Relaxed structures: Lu2TaNbO8

In Lu2TaNbO8, one O atom in 16 (site 1 of 4) was replaced by N or Br. All runs used one cell of 24 atoms, in which the atoms and the lattice relaxed.

N substituting for O (site 1 of 4) in Lu2TaNbO8 (P2), 1 in 16, spin-polarized, relaxed in r2SCAN:
24
Lattice="4.4902 0.0101 5.2486 -5.0203 5.3896 0.0302 -5.0281 -5.3965 0.0158" pbc="T T T"
Lu -5.069 -1.268 0.026
Ta -2.534 1.556 0.085
O -1.293 0.397 0.847
O -6.385 0.413 0.855
O -3.845 -3.017 1.229
O -1.456 -2.34 1.348
O -3.875 2.377 1.265
O -6.498 -2.4 1.47
O -3.971 -0.411 1.824
O 1.085 -0.411 1.809
Nb -2.714 -1.563 2.604
Lu -5.311 1.259 2.635
Lu -0.221 1.297 2.65
Nb -2.777 3.789 2.674
O -1.579 -0.364 3.437
O -6.603 -0.448 3.491
O -4.034 -2.382 3.88
O 0.898 -2.381 3.872
N -1.826 -3.006 4.035
O -1.706 2.371 4.058
O -4.221 0.418 4.442
O 0.793 0.392 4.452
Ta -3.065 1.633 5.27
Lu -0.492 4.126 5.274

N substituting for O (site 1 of 4) in Lu2TaNbO8 (P2), 1 in 16, spin-polarized, relaxed in PBE:
24
Lattice="4.5145 0.0095 5.2796 -5.0517 5.4629 0.0331 -5.0675 -5.4774 0.0271" pbc="T T T"
Lu -5.107 -1.281 0.032
Lu -5.012 4.182 0.032
Ta -2.542 1.598 0.084
O -1.289 0.428 0.841
O -6.423 0.438 0.859
O -3.866 -3.086 1.269
O -1.474 -2.351 1.331
O -3.896 2.389 1.301
O -6.552 -2.421 1.468
O 1.088 -0.445 1.837
O -4.015 -0.457 1.866
Nb -2.726 -1.609 2.628
Lu -5.35 1.255 2.664
Lu -0.22 1.306 2.674
Nb -2.796 3.819 2.696
O -1.586 -0.389 3.446
O -6.658 -0.481 3.519
O -4.077 -2.415 3.927
O 0.899 -2.405 3.921
N -1.868 -3.046 4.04
O -1.73 2.387 4.061
O -4.262 0.434 4.491
O 0.788 0.418 4.502
Ta -3.095 1.664 5.309

Br substituting for O (site 1 of 4) in Lu2TaNbO8 (P2), 1 in 16, spin-polarized, relaxed in r2SCAN:
24
Lattice="4.566 -0.1453 5.4276 -5.1666 6.0291 -0.0825 -4.8912 -5.7775 -0.0124" pbc="T T T"
Ta -7.453 2.152 -0.057
Lu -5.017 4.896 -0.051
Ta -2.812 2.023 0.228
O -6.29 0.878 0.706
O -1.481 -2.25 0.899
O -1.479 0.864 0.869
O -6.677 -2.115 1.072
O -3.985 -0.715 1.533
O -3.552 -3.53 1.608
O -3.929 2.443 1.707
O 1.054 -0.721 2.011
Lu -4.991 0.739 2.548
Nb -2.746 -1.846 2.557
Lu -0.291 1.223 2.698
Nb -2.915 4.107 2.736
O -1.557 -0.587 3.32
O -1.555 5.169 3.499
O -1.874 2.364 3.723
Br -1.304 -3.521 3.86
O -3.909 -2.374 4.33
O 1.214 -2.315 4.376
O 0.688 0.699 4.618
O -4.168 0.757 4.587
Lu -0.547 -1.142 5.201

Br substituting for O (site 1 of 4) in Lu2TaNbO8 (P2), 1 in 16, spin-polarized, relaxed in PBE:
24
Lattice="4.617 -0.2211 5.4236 -5.3362 6.2217 -0.0674 -4.8655 -5.8023 0" pbc="T T T"
Ta -7.58 2.294 -0.029
Ta -2.877 2.135 0.261
O -6.411 1.033 0.737
O -1.456 -2.255 0.893
O -6.777 -1.979 1.04
O -1.581 1.006 0.968
O -3.541 -3.547 1.607
O -4.075 -0.69 1.636
O -4.047 2.583 1.715
O 1.107 -0.772 1.992
Nb -2.735 -1.843 2.531
Lu -5.097 0.845 2.561
Nb -3.053 4.245 2.736
Lu -0.329 1.297 2.761
O -1.55 -0.592 3.34
O -1.664 5.273 3.526
O -1.952 2.447 3.746
Br -1.302 -3.58 3.842
O -3.949 -2.405 4.26
O 1.258 -2.375 4.365
O -4.259 0.816 4.606
O 0.668 0.691 4.657
Lu -0.486 -1.188 5.198
Lu -0.462 4.74 5.33
